Relaxed structures: HfZrMoRh

In HfZrMoRh, one Rh atom in 8 was replaced by Pd or Ag. All runs used one cell of 32 atoms, in which the atoms and the lattice relaxed.

HfZrMoRh (P4mm), relaxed in PBEsol:
{"group": "P4mm", "cell": {"a": 3.266, "c": 6.524}, "sites": [["Hf", "1a", 0, 0, 0.0001], ["Mo", "1b", 0.5, 0.5, 0.7512], ["Rh", "1b", 0.5, 0.5, 0.2477], ["Zr", "1a", 0, 0, 0.5012]]}

HfZrMoRh (P4mm), relaxed in HSE06:
{"group": "P4mm", "cell": {"a": 3.281, "c": 6.6}, "sites": [["Hf", "1a", 0, 0, 0.9982], ["Mo", "1b", 0.5, 0.5, 0.7506], ["Rh", "1b", 0.5, 0.5, 0.2482], ["Zr", "1a", 0, 0, 0.5033]]}

HfZrMoRh (P4mm), relaxed in HSE12:
{"group": "P4mm", "cell": {"a": 3.277, "c": 6.606}, "sites": [["Hf", "1a", 0, 0, 0.9976], ["Mo", "1b", 0.5, 0.5, 0.7505], ["Rh", "1b", 0.5, 0.5, 0.2483], ["Zr", "1a", 0, 0, 0.5039]]}

Pd substituting for Rh in HfZrMoRh (P4mm), 1 in 8, relaxed in r2SCAN:
{"group": "I4mm", "cell": {"a": 9.327, "c": 13.169}, "sites": [["Hf", "8d", 0, 0.2498, 0.2499], ["Hf", "8d", 0, 0.2523, 0.7494], ["Mo", "2a", 0, 0, 0.1251], ["Mo", "2a", 0, 0, 0.6267], ["Mo", "4b", 0, 0.5, 0.1257], ["Mo", "8c", 0.25, 0.25, 0.6258], ["Pd", "2a", 0, 0, 0.8732], ["Rh", "2a", 0, 0, 0.3736], ["Rh", "4b", 0, 0.5, 0.3735], ["Rh", "8c", 0.2491, 0.2491, 0.3736], ["Zr", "8d", 0, 0.2498, 0.5009], ["Zr", "8d", 0, 0.2519, 0.0014]]}

Pd substituting for Rh in HfZrMoRh (P4mm), 1 in 8, relaxed in PBEsol:
{"group": "I4mm", "cell": {"a": 9.257, "c": 13.033}, "sites": [["Hf", "8d", 0, 0.2498, 0.2499], ["Hf", "8d", 0, 0.2522, 0.7495], ["Mo", "2a", 0, 0, 0.1249], ["Mo", "2a", 0, 0, 0.6265], ["Mo", "4b", 0, 0.5, 0.1256], ["Mo", "8c", 0.25, 0.25, 0.6256], ["Pd", "2a", 0, 0, 0.8735], ["Rh", "2a", 0, 0, 0.3738], ["Rh", "4b", 0, 0.5, 0.3738], ["Rh", "8c", 0.2492, 0.2492, 0.3739], ["Zr", "8d", 0, 0.2498, 0.5008], ["Zr", "8d", 0, 0.2519, 0.0013]]}

Pd substituting for Rh in HfZrMoRh (P4mm), 1 in 8, relaxed in HSE06:
{"group": "I4mm", "cell": {"a": 9.301, "c": 13.19}, "sites": [["Hf", "8d", 0, 0.2497, 0.001], ["Hf", "8d", 0, 0.2525, 0.5016], ["Mo", "2a", 0, 0, 0.1254], ["Mo", "2a", 0, 0, 0.6239], ["Mo", "4b", 0, 0.5, 0.1247], ["Mo", "8c", 0.25, 0.25, 0.6247], ["Pd", "2a", 0, 0, 0.3762], ["Rh", "2a", 0, 0, 0.8759], ["Rh", "4b", 0, 0.5, 0.376], ["Rh", "8c", 0.2488, 0.2488, 0.8759], ["Zr", "8d", 0, 0.2498, 0.7482], ["Zr", "8d", 0, 0.2521, 0.2476]]}

Pd substituting for Rh in HfZrMoRh (P4mm), 1 in 8, relaxed in HSE12:
{"group": "I4mm", "cell": {"a": 9.292, "c": 13.204}, "sites": [["Hf", "8d", 0, 0.2497, 0.0012], ["Hf", "8d", 0, 0.2525, 0.5019], ["Mo", "2a", 0, 0, 0.1253], ["Mo", "2a", 0, 0, 0.6239], ["Mo", "4b", 0, 0.5, 0.1248], ["Mo", "8c", 0.25, 0.25, 0.6247], ["Pd", "2a", 0, 0, 0.3762], ["Rh", "2a", 0, 0, 0.8758], ["Rh", "4b", 0, 0.5, 0.3759], ["Rh", "8c", 0.2487, 0.2487, 0.8759], ["Zr", "8d", 0, 0.2498, 0.748], ["Zr", "8d", 0, 0.2522, 0.2473]]}

Ag substituting for Rh in HfZrMoRh (P4mm), 1 in 8, relaxed in r2SCAN:
{"group": "I4mm", "cell": {"a": 9.347, "c": 13.176}, "sites": [["Ag", "2a", 0, 0, 0.8733], ["Hf", "8d", 0, 0.2495, 0.2498], ["Hf", "8d", 0, 0.2552, 0.7485], ["Mo", "2a", 0, 0, 0.1244], ["Mo", "2a", 0, 0, 0.6277], ["Mo", "4b", 0, 0.5, 0.1256], ["Mo", "8c", 0.2499, 0.2499, 0.6258], ["Rh", "2a", 0, 0, 0.3736], ["Rh", "4b", 0, 0.5, 0.3734], ["Rh", "8c", 0.2485, 0.2485, 0.3736], ["Zr", "8d", 0, 0.2495, 0.5011], ["Zr", "8d", 0, 0.2544, 0.0024]]}

Ag substituting for Rh in HfZrMoRh (P4mm), 1 in 8, relaxed in PBEsol:
{"group": "I4mm", "cell": {"a": 9.277, "c": 13.038}, "sites": [["Ag", "2a", 0, 0, 0.8736], ["Hf", "8d", 0, 0.2495, 0.2499], ["Hf", "8d", 0, 0.2549, 0.7486], ["Mo", "2a", 0, 0, 0.1242], ["Mo", "2a", 0, 0, 0.6275], ["Mo", "4b", 0, 0.5, 0.1255], ["Mo", "8c", 0.2499, 0.2499, 0.6256], ["Rh", "2a", 0, 0, 0.3738], ["Rh", "4b", 0, 0.5, 0.3736], ["Rh", "8c", 0.2486, 0.2486, 0.3738], ["Zr", "8d", 0, 0.2495, 0.5009], ["Zr", "8d", 0, 0.2543, 0.0021]]}

Ag substituting for Rh in HfZrMoRh (P4mm), 1 in 8, relaxed in HSE06:
{"group": "I4mm", "cell": {"a": 9.326, "c": 13.196}, "sites": [["Ag", "2a", 0, 0, 0.3759], ["Hf", "8d", 0, 0.2494, 0.001], ["Hf", "8d", 0, 0.2554, 0.5026], ["Mo", "2a", 0, 0, 0.1261], ["Mo", "2a", 0, 0, 0.6229], ["Mo", "4b", 0, 0.5, 0.1249], ["Mo", "8c", 0.2499, 0.2499, 0.6247], ["Rh", "2a", 0, 0, 0.8759], ["Rh", "4b", 0, 0.5, 0.3761], ["Rh", "8c", 0.248, 0.248, 0.8759], ["Zr", "8d", 0, 0.2494, 0.7482], ["Zr", "8d", 0, 0.2547, 0.2466]]}

Ag substituting for Rh in HfZrMoRh (P4mm), 1 in 8, relaxed in HSE12:
{"group": "I4mm", "cell": {"a": 9.317, "c": 13.21}, "sites": [["Ag", "2a", 0, 0, 0.3759], ["Hf", "8d", 0, 0.2492, 0.0013], ["Hf", "8d", 0, 0.2554, 0.5029], ["Mo", "2a", 0, 0, 0.1261], ["Mo", "2a", 0, 0, 0.6229], ["Mo", "4b", 0, 0.5, 0.1249], ["Mo", "8c", 0.2499, 0.2499, 0.6247], ["Rh", "2a", 0, 0, 0.8758], ["Rh", "4b", 0, 0.5, 0.3761], ["Rh", "8c", 0.2479, 0.2479, 0.8759], ["Zr", "8d", 0, 0.2493, 0.7479], ["Zr", "8d", 0, 0.2547, 0.2464]]}
